Computed properties of Mn2Rh2Co2AlGa (P-4m2)

Mn2Rh2Co2AlGa was built from MnRhCoGa (F-43m) by making a 1 + 1 superlattice of Ga and Al (001) planes.

We optimised the atoms and lattice with plane-wave PBEsol in VASP, keeping the symmetry. We then ran the hybrid HSE06 (our DFT code) on the result.

Computing times, on virtual CPUs of a shared AMD EPYC server
Method | k-points | One run
PBEsol (VASP) | 8×8×6 | not given
r2SCAN (our DFT code) | 8×8×6 | 92 s on 1 CPU
HSE06 (our DFT code) | 8×8×6 | 68 s on 12 CPUs
PBEsol+DMFT (w2dynamics) | 8×8×6 | not given
One run is the wall time to compute the 8-atom cell from scratch, at fixed geometry with those k-points, plus any analysis of its bands, orbitals and charges, which differs between methods. DMFT's k-points and times are for primitive cells, which can have fewer atoms, and one run covers its bands and all the iterations of its loop.

The formation energy's elemental references include antiferromagnetic fcc Mn. The anisotropy is the energy with the spins across an axis, as a mean over such directions, less that with them along it. Here that axis is the crystal's main axis of symmetry. It is the spin-orbit part alone, with no dipolar or shape energy, for a perfectly ordered crystal at 0 K, from the magnetic force theorem on a finer k-mesh than the one listed (in the first method, 16×16×11). In tests on 17 metals, PBEsol gave the measured sign for 16, but came within a factor of two for only 10. HSE06 tends to make a metal's bands too wide and its moments too large, so a GGA is often nearer to measurement. The spins were started parallel, and another order may lie lower.

data_Mn2Rh2Co2AlGa
_symmetry_space_group_name_H-M 'P-4m2'
_symmetry_Int_Tables_number 115
_cell_length_a 4.112
_cell_length_b 4.112
_cell_length_c 5.82
_cell_angle_alpha 90
_cell_angle_beta 90
_cell_angle_gamma 90
loop_
_atom_site_label
_atom_site_fract_x
_atom_site_fract_y
_atom_site_fract_z
Mn1 0 0 0
Mn2 0.5 0.5 0.5
Co1 0.5 0 0.2494
Al1 0.5 0.5 0
Ga1 0 0 0.5
Rh1 0 0.5 0.2475

Property | PBEsol | HSE06
Formation energy (eV/atom) | −0.403 | n/a
Spin moment per atom (μB) | 1.01 | 1.27
Volume per atom (Å³) | 12.30 | n/a
Magnetocrystalline anisotropy (positive for an easy axis), in meV/atom | 0.002 | n/a

It has no band gap in PBEsol, and the states at the Fermi level are mainly Mn d, Co d and Rh d. It has none in HSE06 either. Dynamical mean-field theory (PBEsol+DMFT in w2dynamics; U = 7.3 eV and J = 0.88 eV on Co d; U = 6 eV and J = 0.76 eV on Mn d; U = 4.5 eV and J = 0.67 eV on Rh d) describes the paramagnet at 600 K. Such results depend on U and J. The paramagnet is a bad metal, in which d electrons of Mn scatter too strongly to form quasiparticles, so it has no mass enhancement. It has unscreened d moments of up to 3.6 μB.

At 0 K, PBEsol in our DFT code finds no imaginary vibration at the zone centre.